Relaxed structures: In4P3Sb

In In4P3Sb, every Sb atom was replaced by As or Bi. Each began in the structure of In4P3Sb, and the atoms and the lattice relaxed within its symmetry.

In4P3Sb (I-42m), relaxed in LDA (GPAW):
{"group": "I-42m", "cell": {"a": 5.974, "c": 11.912}, "sites": [["In", "8i", 0.2341, 0.2341, 0.369], ["P", "2b", 0, 0, 0.5], ["P", "4d", 0, 0.5, 0.25], ["Sb", "2a", 0, 0, 0]]}

In4P3As (I-42m), relaxed in LDA (GPAW):
{"group": "I-42m", "cell": {"a": 5.869, "c": 11.735}, "sites": [["As", "2a", 0, 0, 0], ["In", "8i", 0.2446, 0.2446, 0.373], ["P", "2b", 0, 0, 0.5], ["P", "4d", 0, 0.5, 0.25]]}

In4P3Bi (I-42m), relaxed in PBEsol (VASP):
{"group": "I-42m", "cell": {"a": 6.086, "c": 12.123}, "sites": [["Bi", "2a", 0, 0, 0], ["In", "8i", 0.2296, 0.2296, 0.3672], ["P", "2b", 0, 0, 0.5], ["P", "4d", 0, 0.5, 0.25]]}

In4P3Bi (I-42m), relaxed in LDA (GPAW):
{"group": "I-42m", "cell": {"a": 6.018, "c": 11.993}, "sites": [["Bi", "2a", 0, 0, 0], ["In", "8i", 0.2299, 0.2299, 0.3673], ["P", "2b", 0, 0, 0.5], ["P", "4d", 0, 0.5, 0.25]]}

In4P3As (I-42m), held on the lattice of In4P3Sb, relaxed in PBEsol (VASP):
{"group": "I-42m", "cell": {"a": 6.041, "c": 12.041}, "sites": [["As", "2a", 0, 0, 0], ["In", "8i", 0.2445, 0.2445, 0.373], ["P", "2b", 0, 0, 0.5], ["P", "4d", 0, 0.5, 0.25]]}

In4P3As (I-42m), held on the lattice of In4P3Sb, relaxed in LDA (GPAW):
{"group": "I-42m", "cell": {"a": 5.974, "c": 11.913}, "sites": [["As", "2a", 0, 0, 0], ["In", "8i", 0.2447, 0.2447, 0.373], ["P", "2b", 0, 0, 0.5], ["P", "4d", 0, 0.5, 0.25]]}
